Orthorhombic Cr9CoIr2 from first principles

This crystal was modelled from Fe3Ir (Immm) by replacing Fe by Cr, then replacing 33.3% of the Ir by Co in an ordered pattern.

Structure relaxed by PBEsol in the program VASP. Relaxed separately: the machine-learned potential MACE-MPA-0 and rMS-RPBEl (VASP).

Computing times, on virtual CPUs of a shared Intel Xeon server
Method | k-points | One run
PBEsol (VASP) | 9×9×9 | not given
r2SCAN (VASP) | 9×9×9 | not given
rMS-RPBEl (VASP) | 9×9×9 | not given
MACE-MPA-0 | n/a | under 1 s on 1 CPU
PBEsol+DMFT (w2dynamics) | 10×10×10 | 19 min on 16 CPUs
One run is the wall time to compute the 12-atom cell from scratch, at fixed geometry with those k-points, plus any analysis of its bands, orbitals and charges, which differs between methods. DMFT's k-points and times are for primitive cells, which can have fewer atoms, and one run covers its bands and all the iterations of its loop.

rMS-RPBEl is a regularised meta-GGA “made simple”, meant for molecules on metals. The density of states is a broadened average over interpolated bands, and can be 20% or more from the value at the Fermi level itself. The spins were started parallel, and another order may lie lower.

The crystal is orthorhombic, Immm (No. 71), with a = 4.085 Å, b = 7.979 Å, c = 8.592 Å. Its sites are Cr 4i (0, 0, 0.162), 2c (0, 0, 1/2), 8l (0, 0.238, 0.336), 4g (0, 0.227, 0); Co 2b (1/2, 0, 0); Ir 4j (0, 1/2, 0.165).

At 0 K, MACE-MPA-0 finds no imaginary vibration in a supercell of 24 atoms. In PBEsol it is unstable against its elements.

Property | PBEsol | MACE-MPA-0 | rMS-RPBEl
Formation energy (eV/atom) | 0.063 | 0.062 | 0.132
Spin moment per atom (μB) | 0.14 | n/a | 0.17
Volume per atom (Å³) | 11.67 | 12.15 | 11.82
Bulk modulus (GPa) | n/a | 167 | n/a
Density of states within 0.4 eV of E_F (states/eV per atom) | 1.17 | n/a | 1.02

It has no band gap in PBEsol, and the states at the Fermi level are mainly Cr d. Dynamical mean-field theory (PBEsol+DMFT in w2dynamics; U = 7.3 eV and J = 0.88 eV on Co d; U = 4.5 eV and J = 0.7 eV on Cr d) describes the paramagnet at 600 K. Such results depend on U and J. The paramagnet is a Fermi liquid. It has a mass enhancement of 1.5 and unscreened d moments of up to 0.8 μB.